Relaxed structures: GaAl5N3P3

In GaAl5N3P3, one P atom in 12 (next to 4 Al) was replaced by Ge, Sn or Te. All runs used one cell of 48 atoms, in which the atoms and the lattice relaxed.

GaAl5N3P3 (P3m1), relaxed in SOGGA11 (VASP):
{"group": "P3m1", "cell": {"a": 3.464, "c": 17.178}, "sites": [["Al", "1a", 0, 0, 0.1608], ["Al", "1a", 0, 0, 0.4927], ["Al", "1c", "2/3", "1/3", 0.0243], ["Al", "1c", "2/3", "1/3", 0.3588], ["Al", "1c", "2/3", "1/3", 0.6295], ["Ga", "1a", 0, 0, 0.825], ["N", "1a", 0, 0, 0.0502], ["N", "1a", 0, 0, 0.3844], ["N", "1c", "2/3", "1/3", 0.5193], ["P", "1a", 0, 0, 0.6889], ["P", "1c", "2/3", "1/3", 0.2204], ["P", "1c", "2/3", "1/3", 0.8856]]}

GaAl5N3P3 (P3m1), relaxed in r2SCAN+D3(BJ) (our DFT code):
{"group": "P3m1", "cell": {"a": 3.462, "c": 17.085}, "sites": [["Al", "1a", 0, 0, 0.1603], ["Al", "1a", 0, 0, 0.4935], ["Al", "1c", "2/3", "1/3", 0.0223], ["Al", "1c", "2/3", "1/3", 0.3573], ["Al", "1c", "2/3", "1/3", 0.6316], ["Ga", "1a", 0, 0, 0.8262], ["N", "1a", 0, 0, 0.0495], ["N", "1a", 0, 0, 0.3845], ["N", "1c", "2/3", "1/3", 0.521], ["P", "1a", 0, 0, 0.6906], ["P", "1c", "2/3", "1/3", 0.2193], ["P", "1c", "2/3", "1/3", 0.8839]]}

GaAl5N3P3 (P3m1), relaxed in PBEsol0 (VASP):
{"group": "P3m1", "cell": {"a": 3.459, "c": 17.019}, "sites": [["Al", "1a", 0, 0, 0.5063], ["Al", "1a", 0, 0, 0.8397], ["Al", "1c", "2/3", "1/3", 0.3684], ["Al", "1c", "2/3", "1/3", 0.6423], ["Al", "1c", "2/3", "1/3", 0.9782], ["Ga", "1a", 0, 0, 0.1731], ["N", "1a", 0, 0, 0.6153], ["N", "1a", 0, 0, 0.9506], ["N", "1c", "2/3", "1/3", 0.4793], ["P", "1a", 0, 0, 0.3097], ["P", "1c", "2/3", "1/3", 0.1166], ["P", "1c", "2/3", "1/3", 0.7805]]}

Ge substituting for P (next to 4 Al) in GaAl5N3P3 (P3m1), 1 in 12, relaxed in r2SCAN (our DFT code):
{"group": "P3m1", "cell": {"a": 6.937, "c": 17.284}, "sites": [["Al", "1a", 0, 0, 0.0219], ["Al", "1a", 0, 0, 0.3642], ["Al", "1a", 0, 0, 0.6311], ["Al", "1c", "2/3", "1/3", 0.1587], ["Al", "1c", "2/3", "1/3", 0.4944], ["Al", "3d", 0.0007, 0.5003, 0.0184], ["Al", "3d", 0.0022, 0.5011, 0.3587], ["Al", "3d", 0.1684, 0.3368, 0.4954], ["Al", "3d", 0.1685, 0.337, 0.1559], ["Al", "3d", 0.5003, 0.0005, 0.6328], ["Ga", "1c", "2/3", "1/3", 0.8253], ["Ga", "3d", 0.1657, 0.3314, 0.8256], ["Ge", "1a", 0, 0, 0.2252], ["N", "1a", 0, 0, 0.521], ["N", "1c", "2/3", "1/3", 0.0486], ["N", "1c", "2/3", "1/3", 0.3858], ["N", "3d", 0.1688, 0.3376, 0.0467], ["N", "3d", 0.1691, 0.3382, 0.3875], ["N", "3d", 0.5003, 0.0006, 0.5231], ["P", "1a", 0, 0, 0.8842], ["P", "1c", "2/3", "1/3", 0.6912], ["P", "3d", 0.0001, 0.5, 0.8818], ["P", "3d", 0.0003, 0.5001, 0.2196], ["P", "3d", 0.1661, 0.3323, 0.6906]]}

Ge substituting for P (next to 4 Al) in GaAl5N3P3 (P3m1), 1 in 12, relaxed in PBEsol (our DFT code):
{"group": "P3m1", "cell": {"a": 6.907, "c": 17.366}, "sites": [["Al", "1a", 0, 0, 0.0223], ["Al", "1a", 0, 0, 0.3675], ["Al", "1a", 0, 0, 0.6295], ["Al", "1c", "2/3", "1/3", 0.1578], ["Al", "1c", "2/3", "1/3", 0.4947], ["Al", "3d", 0.0001, 0.5, 0.0188], ["Al", "3d", 0.0018, 0.5009, 0.3602], ["Al", "3d", 0.1687, 0.3374, 0.4959], ["Al", "3d", 0.1694, 0.3389, 0.1548], ["Al", "3d", 0.5003, 0.0006, 0.6317], ["Ga", "1c", "2/3", "1/3", 0.8245], ["Ga", "3d", 0.1655, 0.3311, 0.8244], ["Ge", "1a", 0, 0, 0.2276], ["N", "1a", 0, 0, 0.5195], ["N", "1c", "2/3", "1/3", 0.048], ["N", "1c", "2/3", "1/3", 0.3859], ["N", "3d", 0.1686, 0.3372, 0.0461], ["N", "3d", 0.1691, 0.3381, 0.3878], ["N", "3d", 0.5004, 0.0009, 0.5223], ["P", "1a", 0, 0, 0.8847], ["P", "1c", "2/3", "1/3", 0.6914], ["P", "3d", 0.0004, 0.5002, 0.8822], ["P", "3d", 0.1659, 0.3318, 0.6905], ["P", "3d", 0.5002, 0.0004, 0.2207]]}

Ge substituting for P (next to 4 Al) in GaAl5N3P3 (P3m1), 1 in 12, relaxed in SOGGA11 (VASP):
{"group": "P3m1", "cell": {"a": 6.894, "c": 17.409}, "sites": [["Al", "1a", 0, 0, 0.0233], ["Al", "1a", 0, 0, 0.3688], ["Al", "1a", 0, 0, 0.627], ["Al", "1c", "2/3", "1/3", 0.158], ["Al", "1c", "2/3", "1/3", 0.4937], ["Al", "3d", 0, 0.5, 0.0205], ["Al", "3d", 0.0018, 0.5009, 0.3607], ["Al", "3d", 0.1691, 0.3383, 0.4945], ["Al", "3d", 0.1696, 0.3392, 0.1559], ["Al", "3d", 0.5003, 0.0006, 0.6303], ["Ga", "1c", "2/3", "1/3", 0.8238], ["Ga", "3d", 0.1656, 0.3312, 0.8234], ["Ge", "1a", 0, 0, 0.2288], ["N", "1a", 0, 0, 0.5177], ["N", "1c", "2/3", "1/3", 0.0489], ["N", "1c", "2/3", "1/3", 0.3856], ["N", "3d", 0.1684, 0.3368, 0.0476], ["N", "3d", 0.1694, 0.3388, 0.3874], ["N", "3d", 0.5005, 0.0009, 0.5215], ["P", "1a", 0, 0, 0.8862], ["P", "1c", "2/3", "1/3", 0.6901], ["P", "3d", 0.0006, 0.5003, 0.884], ["P", "3d", 0.1655, 0.331, 0.6888], ["P", "3d", 0.5006, 0.0012, 0.2213]]}

Ge substituting for P (next to 4 Al) in GaAl5N3P3 (P3m1), 1 in 12, relaxed in r2SCAN+D3(BJ) (our DFT code):
{"group": "P3m1", "cell": {"a": 6.907, "c": 17.223}, "sites": [["Al", "1a", 0, 0, 0.022], ["Al", "1a", 0, 0, 0.3644], ["Al", "1a", 0, 0, 0.631], ["Al", "1c", "2/3", "1/3", 0.1586], ["Al", "1c", "2/3", "1/3", 0.4945], ["Al", "3d", 0.0006, 0.5003, 0.0184], ["Al", "3d", 0.0021, 0.501, 0.3588], ["Al", "3d", 0.1684, 0.3368, 0.4955], ["Al", "3d", 0.1686, 0.3372, 0.1558], ["Al", "3d", 0.5003, 0.0005, 0.6327], ["Ga", "1c", "2/3", "1/3", 0.8253], ["Ga", "3d", 0.1656, 0.3313, 0.8255], ["Ge", "1a", 0, 0, 0.2255], ["N", "1a", 0, 0, 0.5208], ["N", "1c", "2/3", "1/3", 0.0484], ["N", "1c", "2/3", "1/3", 0.3857], ["N", "3d", 0.1687, 0.3375, 0.0465], ["N", "3d", 0.1691, 0.3381, 0.3875], ["N", "3d", 0.5003, 0.0007, 0.523], ["P", "1a", 0, 0, 0.8844], ["P", "1c", "2/3", "1/3", 0.6913], ["P", "3d", 0.0001, 0.5001, 0.8819], ["P", "3d", 0.0002, 0.5001, 0.2198], ["P", "3d", 0.1661, 0.3322, 0.6907]]}

Ge substituting for P (next to 4 Al) in GaAl5N3P3 (P3m1), 1 in 12, relaxed in LDA (CP2K):
{"group": "P3m1", "cell": {"a": 6.873, "c": 17.147}, "sites": [["Al", "1a", 0, 0, 0.0225], ["Al", "1a", 0, 0, 0.3644], ["Al", "1a", 0, 0, 0.6307], ["Al", "1c", "2/3", "1/3", 0.1588], ["Al", "1c", "2/3", "1/3", 0.4946], ["Al", "3d", 0.0007, 0.5003, 0.0188], ["Al", "3d", 0.002, 0.501, 0.3589], ["Al", "3d", 0.1682, 0.3364, 0.156], ["Al", "3d", 0.1684, 0.3367, 0.4956], ["Al", "3d", 0.5003, 0.0007, 0.6325], ["Ga", "1c", "2/3", "1/3", 0.8251], ["Ga", "3d", 0.1655, 0.331, 0.8251], ["Ge", "1a", 0, 0, 0.2255], ["N", "1a", 0, 0, 0.5205], ["N", "1c", "2/3", "1/3", 0.0485], ["N", "1c", "2/3", "1/3", 0.3857], ["N", "3d", 0.1686, 0.3373, 0.0467], ["N", "3d", 0.169, 0.3379, 0.3874], ["N", "3d", 0.5004, 0.0007, 0.5227], ["P", "1a", 0, 0, 0.8848], ["P", "1c", "2/3", "1/3", 0.6911], ["P", "3d", 0.0004, 0.5002, 0.882], ["P", "3d", 0.0005, 0.5002, 0.2198], ["P", "3d", 0.1661, 0.3321, 0.6903]]}

Sn substituting for P (next to 4 Al) in GaAl5N3P3 (P3m1), 1 in 12, spin-polarized, relaxed in r2SCAN (our DFT code):
{"group": "P3m1", "cell": {"a": 6.96, "c": 17.347}, "sites": [["Al", "1a", 0, 0, 0.0231], ["Al", "1a", 0, 0, 0.3801], ["Al", "1a", 0, 0, 0.6274], ["Al", "1c", "2/3", "1/3", 0.1571], ["Al", "1c", "2/3", "1/3", 0.4951], ["Al", "3d", 0.0008, 0.5004, 0.0158], ["Al", "3d", 0.0043, 0.5022, 0.3598], ["Al", "3d", 0.1728, 0.3457, 0.4974], ["Al", "3d", 0.1748, 0.3497, 0.1524], ["Al", "3d", 0.5006, 0.0011, 0.6337], ["Ga", "1c", "2/3", "1/3", 0.8249], ["Ga", "3d", 0.1643, 0.3286, 0.8245], ["N", "1a", 0, 0, 0.5165], ["N", "1c", "2/3", "1/3", 0.047], ["N", "1c", "2/3", "1/3", 0.3866], ["N", "3d", 0.1705, 0.3411, 0.0442], ["N", "3d", 0.1723, 0.3446, 0.3903], ["N", "3d", 0.5003, 0.0007, 0.5246], ["P", "1a", 0, 0, 0.8848], ["P", "1c", "2/3", "1/3", 0.6916], ["P", "3d", 0.001, 0.5005, 0.8796], ["P", "3d", 0.1646, 0.3292, 0.6893], ["P", "3d", 0.5005, 0.001, 0.2193], ["Sn", "1a", 0, 0, 0.2325]]}

Sn substituting for P (next to 4 Al) in GaAl5N3P3 (P3m1), 1 in 12, spin-polarized, relaxed in PBEsol (our DFT code):
{"group": "P3m1", "cell": {"a": 6.932, "c": 17.412}, "sites": [["Al", "1a", 0, 0, 0.0238], ["Al", "1a", 0, 0, 0.3823], ["Al", "1a", 0, 0, 0.6257], ["Al", "1c", "2/3", "1/3", 0.1562], ["Al", "1c", "2/3", "1/3", 0.4955], ["Al", "3d", 0.0002, 0.5001, 0.016], ["Al", "3d", 0.0034, 0.5017, 0.3614], ["Al", "3d", 0.1728, 0.3457, 0.4979], ["Al", "3d", 0.1764, 0.3527, 0.1515], ["Al", "3d", 0.5008, 0.0015, 0.6329], ["Ga", "1c", "2/3", "1/3", 0.8245], ["Ga", "3d", 0.1637, 0.3274, 0.8234], ["N", "1a", 0, 0, 0.5151], ["N", "1c", "2/3", "1/3", 0.0464], ["N", "1c", "2/3", "1/3", 0.3867], ["N", "3d", 0.1702, 0.3405, 0.0436], ["N", "3d", 0.1719, 0.3437, 0.3904], ["N", "3d", 0.5007, 0.0015, 0.5239], ["P", "1a", 0, 0, 0.8856], ["P", "1c", "2/3", "1/3", 0.6922], ["P", "3d", 0.0019, 0.501, 0.8798], ["P", "3d", 0.1642, 0.3284, 0.6892], ["P", "3d", 0.501, 0.002, 0.2206], ["Sn", "1a", 0, 0, 0.2338]]}

Sn substituting for P (next to 4 Al) in GaAl5N3P3 (P3m1), 1 in 12, spin-polarized, relaxed in SOGGA11 (VASP):
{"group": "P3m1", "cell": {"a": 6.917, "c": 17.484}, "sites": [["Al", "1a", 0, 0, 0.0233], ["Al", "1a", 0, 0, 0.3851], ["Al", "1a", 0, 0, 0.623], ["Al", "1c", "2/3", "1/3", 0.1574], ["Al", "1c", "2/3", "1/3", 0.494], ["Al", "3d", 0.0041, 0.502, 0.3614], ["Al", "3d", 0.1742, 0.3484, 0.497], ["Al", "3d", 0.1745, 0.349, 0.1518], ["Al", "3d", 0.5005, 0.001, 0.0177], ["Al", "3d", 0.5007, 0.0013, 0.6316], ["Ga", "1c", "2/3", "1/3", 0.8234], ["Ga", "3d", 0.1643, 0.3286, 0.8226], ["N", "1a", 0, 0, 0.5131], ["N", "1c", "2/3", "1/3", 0.0479], ["N", "1c", "2/3", "1/3", 0.3861], ["N", "3d", 0.1696, 0.3392, 0.0446], ["N", "3d", 0.1725, 0.345, 0.3907], ["N", "3d", 0.5009, 0.0018, 0.5234], ["P", "1a", 0, 0, 0.8863], ["P", "1c", "2/3", "1/3", 0.6909], ["P", "3d", 0.0015, 0.5007, 0.8818], ["P", "3d", 0.1636, 0.3272, 0.6877], ["P", "3d", 0.5001, 0.0003, 0.2205], ["Sn", "1a", 0, 0, 0.2367]]}

Sn substituting for P (next to 4 Al) in GaAl5N3P3 (P3m1), 1 in 12, spin-polarized, relaxed in r2SCAN+D3(BJ) (our DFT code):
{"group": "P3m1", "cell": {"a": 6.93, "c": 17.282}, "sites": [["Al", "1a", 0, 0, 0.0233], ["Al", "1a", 0, 0, 0.3803], ["Al", "1a", 0, 0, 0.6274], ["Al", "1c", "2/3", "1/3", 0.157], ["Al", "1c", "2/3", "1/3", 0.4952], ["Al", "3d", 0.0006, 0.5003, 0.0157], ["Al", "3d", 0.0041, 0.502, 0.3599], ["Al", "3d", 0.1727, 0.3454, 0.4976], ["Al", "3d", 0.1748, 0.3496, 0.1523], ["Al", "3d", 0.5006, 0.0013, 0.6337], ["Ga", "1c", "2/3", "1/3", 0.825], ["Ga", "3d", 0.1641, 0.3282, 0.8245], ["N", "1a", 0, 0, 0.5164], ["N", "1c", "2/3", "1/3", 0.0468], ["N", "1c", "2/3", "1/3", 0.3865], ["N", "3d", 0.1704, 0.3409, 0.044], ["N", "3d", 0.1722, 0.3444, 0.3903], ["N", "3d", 0.5005, 0.001, 0.5245], ["P", "1a", 0, 0, 0.8852], ["P", "1c", "2/3", "1/3", 0.6918], ["P", "3d", 0.0012, 0.5006, 0.8797], ["P", "3d", 0.1646, 0.3291, 0.6894], ["P", "3d", 0.5005, 0.001, 0.2195], ["Sn", "1a", 0, 0, 0.2327]]}

Sn substituting for P (next to 4 Al) in GaAl5N3P3 (P3m1), 1 in 12, spin-polarized, relaxed in LDA (CP2K):
{"group": "P3m1", "cell": {"a": 6.892, "c": 17.217}, "sites": [["Al", "1a", 0, 0, 0.024], ["Al", "1a", 0, 0, 0.3782], ["Al", "1a", 0, 0, 0.6274], ["Al", "1c", "2/3", "1/3", 0.1571], ["Al", "1c", "2/3", "1/3", 0.4954], ["Al", "3d", 0.0007, 0.5003, 0.016], ["Al", "3d", 0.0036, 0.5018, 0.3604], ["Al", "3d", 0.172, 0.3439, 0.4976], ["Al", "3d", 0.1755, 0.3509, 0.1526], ["Al", "3d", 0.5006, 0.0013, 0.6334], ["Ga", "1c", "2/3", "1/3", 0.8247], ["Ga", "3d", 0.1638, 0.3277, 0.8241], ["N", "1a", 0, 0, 0.5167], ["N", "1c", "2/3", "1/3", 0.0469], ["N", "1c", "2/3", "1/3", 0.3866], ["N", "3d", 0.1704, 0.3409, 0.0443], ["N", "3d", 0.1715, 0.3431, 0.3901], ["N", "3d", 0.5005, 0.0011, 0.5242], ["P", "1a", 0, 0, 0.8859], ["P", "1c", "2/3", "1/3", 0.6915], ["P", "3d", 0.0015, 0.5008, 0.8798], ["P", "3d", 0.1646, 0.3293, 0.6892], ["P", "3d", 0.5008, 0.0015, 0.2199], ["Sn", "1a", 0, 0, 0.231]]}

Te substituting for P (next to 4 Al) in GaAl5N3P3 (P3m1), 1 in 12, relaxed in r2SCAN (our DFT code):
{"group": "P3m1", "cell": {"a": 7.016, "c": 17.192}, "sites": [["Al", "1a", 0, 0, 0.0203], ["Al", "1a", 0, 0, 0.3882], ["Al", "1a", 0, 0, 0.625], ["Al", "1c", "2/3", "1/3", 0.1571], ["Al", "1c", "2/3", "1/3", 0.4952], ["Al", "3d", 0.0022, 0.5011, 0.3603], ["Al", "3d", 0.175, 0.35, 0.4973], ["Al", "3d", 0.1775, 0.355, 0.1556], ["Al", "3d", 0.5005, 0.001, 0.6327], ["Al", "3d", 0.5008, 0.0016, 0.018], ["Ga", "1c", "2/3", "1/3", 0.8261], ["Ga", "3d", 0.1654, 0.3308, 0.8243], ["N", "1a", 0, 0, 0.5129], ["N", "1c", "2/3", "1/3", 0.0468], ["N", "1c", "2/3", "1/3", 0.3861], ["N", "3d", 0.0011, 0.5006, 0.5226], ["N", "3d", 0.1671, 0.3343, 0.047], ["N", "3d", 0.1703, 0.3406, 0.3888], ["P", "1a", 0, 0, 0.8821], ["P", "1c", "2/3", "1/3", 0.6902], ["P", "3d", 0.0018, 0.5009, 0.8802], ["P", "3d", 0.1642, 0.3284, 0.6873], ["P", "3d", 0.5015, 0.0031, 0.219], ["Te", "1a", 0, 0, 0.2308]]}

Te substituting for P (next to 4 Al) in GaAl5N3P3 (P3m1), 1 in 12, relaxed in PBEsol (our DFT code):
{"group": "P3m1", "cell": {"a": 7.002, "c": 17.192}, "sites": [["Al", "1a", 0, 0, 0.0211], ["Al", "1a", 0, 0, 0.3876], ["Al", "1a", 0, 0, 0.6246], ["Al", "1c", "2/3", "1/3", 0.1566], ["Al", "1c", "2/3", "1/3", 0.4954], ["Al", "3d", 0.0018, 0.5009, 0.3609], ["Al", "3d", 0.1746, 0.3491, 0.4975], ["Al", "3d", 0.1779, 0.3558, 0.1555], ["Al", "3d", 0.5006, 0.0013, 0.0183], ["Al", "3d", 0.5008, 0.0015, 0.6324], ["Ga", "1c", "2/3", "1/3", 0.8265], ["Ga", "3d", 0.1651, 0.3302, 0.8241], ["N", "1a", 0, 0, 0.5125], ["N", "1c", "2/3", "1/3", 0.0461], ["N", "1c", "2/3", "1/3", 0.3858], ["N", "3d", 0.0002, 0.5001, 0.5219], ["N", "3d", 0.1672, 0.3343, 0.0465], ["N", "3d", 0.17, 0.34, 0.3885], ["P", "1a", 0, 0, 0.8828], ["P", "1c", "2/3", "1/3", 0.691], ["P", "3d", 0.0025, 0.5012, 0.8804], ["P", "3d", 0.1641, 0.3282, 0.6876], ["P", "3d", 0.5019, 0.0038, 0.2196], ["Te", "1a", 0, 0, 0.2311]]}

Te substituting for P (next to 4 Al) in GaAl5N3P3 (P3m1), 1 in 12, relaxed in SOGGA11 (VASP):
{"group": "P3m1", "cell": {"a": 6.982, "c": 17.247}, "sites": [["Al", "1a", 0, 0, 0.0224], ["Al", "1a", 0, 0, 0.3887], ["Al", "1a", 0, 0, 0.6239], ["Al", "1c", "2/3", "1/3", 0.1566], ["Al", "1c", "2/3", "1/3", 0.4939], ["Al", "3d", 0.0021, 0.5011, 0.3617], ["Al", "3d", 0.1748, 0.3495, 0.4968], ["Al", "3d", 0.1767, 0.3535, 0.1556], ["Al", "3d", 0.5007, 0.0014, 0.6308], ["Al", "3d", 0.501, 0.002, 0.019], ["Ga", "1c", "2/3", "1/3", 0.8248], ["Ga", "3d", 0.1649, 0.3297, 0.8237], ["N", "1a", 0, 0, 0.5122], ["N", "1c", "2/3", "1/3", 0.0467], ["N", "1c", "2/3", "1/3", 0.3852], ["N", "3d", 0.1669, 0.3339, 0.0473], ["N", "3d", 0.1699, 0.3399, 0.3888], ["N", "3d", 0.5003, 0.0005, 0.5209], ["P", "1a", 0, 0, 0.8853], ["P", "1c", "2/3", "1/3", 0.6892], ["P", "3d", 0.0019, 0.501, 0.8817], ["P", "3d", 0.1643, 0.3286, 0.6865], ["P", "3d", 0.5016, 0.0032, 0.2196], ["Te", "1a", 0, 0, 0.2341]]}

Te substituting for P (next to 4 Al) in GaAl5N3P3 (P3m1), 1 in 12, relaxed in r2SCAN+D3(BJ) (our DFT code):
{"group": "P3m1", "cell": {"a": 6.983, "c": 17.131}, "sites": [["Al", "1a", 0, 0, 0.0204], ["Al", "1a", 0, 0, 0.3877], ["Al", "1a", 0, 0, 0.6249], ["Al", "1c", "2/3", "1/3", 0.157], ["Al", "1c", "2/3", "1/3", 0.4952], ["Al", "3d", 0.002, 0.501, 0.3605], ["Al", "3d", 0.1746, 0.3491, 0.4974], ["Al", "3d", 0.1776, 0.3552, 0.1556], ["Al", "3d", 0.5006, 0.0013, 0.6325], ["Al", "3d", 0.5008, 0.0016, 0.018], ["Ga", "1c", "2/3", "1/3", 0.8261], ["Ga", "3d", 0.1654, 0.3307, 0.8241], ["N", "1a", 0, 0, 0.5129], ["N", "1c", "2/3", "1/3", 0.0467], ["N", "1c", "2/3", "1/3", 0.3859], ["N", "3d", 0.0004, 0.5002, 0.5223], ["N", "3d", 0.1671, 0.3342, 0.0468], ["N", "3d", 0.1702, 0.3404, 0.3887], ["P", "1a", 0, 0, 0.8824], ["P", "1c", "2/3", "1/3", 0.6905], ["P", "3d", 0.0019, 0.5009, 0.8804], ["P", "3d", 0.1643, 0.3285, 0.6874], ["P", "3d", 0.5016, 0.0032, 0.2193], ["Te", "1a", 0, 0, 0.2309]]}

Te substituting for P (next to 4 Al) in GaAl5N3P3 (P3m1), 1 in 12, relaxed in HSE06 (VASP):
{"group": "P3m1", "cell": {"a": 7.003, "c": 17.177}, "sites": [["Al", "1a", 0, 0, 0.0205], ["Al", "1a", 0, 0, 0.388], ["Al", "1a", 0, 0, 0.6245], ["Al", "1c", "2/3", "1/3", 0.1574], ["Al", "1c", "2/3", "1/3", 0.4948], ["Al", "3d", 0.0021, 0.501, 0.3606], ["Al", "3d", 0.1746, 0.3492, 0.4972], ["Al", "3d", 0.1778, 0.3556, 0.1558], ["Al", "3d", 0.5005, 0.0009, 0.6321], ["Al", "3d", 0.5008, 0.0016, 0.0182], ["Ga", "1c", "2/3", "1/3", 0.8259], ["Ga", "3d", 0.1653, 0.3307, 0.8243], ["N", "1a", 0, 0, 0.5127], ["N", "1c", "2/3", "1/3", 0.0473], ["N", "1c", "2/3", "1/3", 0.3858], ["N", "3d", 0.0003, 0.5001, 0.5221], ["N", "3d", 0.1673, 0.3346, 0.0473], ["N", "3d", 0.1701, 0.3403, 0.3887], ["P", "1a", 0, 0, 0.8827], ["P", "1c", "2/3", "1/3", 0.6898], ["P", "3d", 0.0015, 0.5008, 0.8806], ["P", "3d", 0.1643, 0.3285, 0.6868], ["P", "3d", 0.5016, 0.0032, 0.2195], ["Te", "1a", 0, 0, 0.2306]]}

Te substituting for P (next to 4 Al) in GaAl5N3P3 (P3m1), 1 in 12, relaxed in LDA (CP2K):
{"group": "P3m1", "cell": {"a": 6.953, "c": 17.051}, "sites": [["Al", "1a", 0, 0, 0.0211], ["Al", "1a", 0, 0, 0.3873], ["Al", "1a", 0, 0, 0.6246], ["Al", "1c", "2/3", "1/3", 0.1568], ["Al", "1c", "2/3", "1/3", 0.4955], ["Al", "3d", 0.0018, 0.5009, 0.3608], ["Al", "3d", 0.1746, 0.3492, 0.4975], ["Al", "3d", 0.1783, 0.3566, 0.1559], ["Al", "3d", 0.5006, 0.0012, 0.0182], ["Al", "3d", 0.5007, 0.0013, 0.6325], ["Ga", "1c", "2/3", "1/3", 0.8261], ["Ga", "3d", 0.1651, 0.3301, 0.8239], ["N", "1a", 0, 0, 0.5126], ["N", "1c", "2/3", "1/3", 0.0465], ["N", "1c", "2/3", "1/3", 0.386], ["N", "3d", 0.0006, 0.5003, 0.5221], ["N", "3d", 0.1673, 0.3346, 0.047], ["N", "3d", 0.1699, 0.3399, 0.3887], ["P", "1a", 0, 0, 0.8829], ["P", "1c", "2/3", "1/3", 0.6903], ["P", "3d", 0.0024, 0.5012, 0.8803], ["P", "3d", 0.1641, 0.3283, 0.6871], ["P", "3d", 0.502, 0.0039, 0.2194], ["Te", "1a", 0, 0, 0.2302]]}
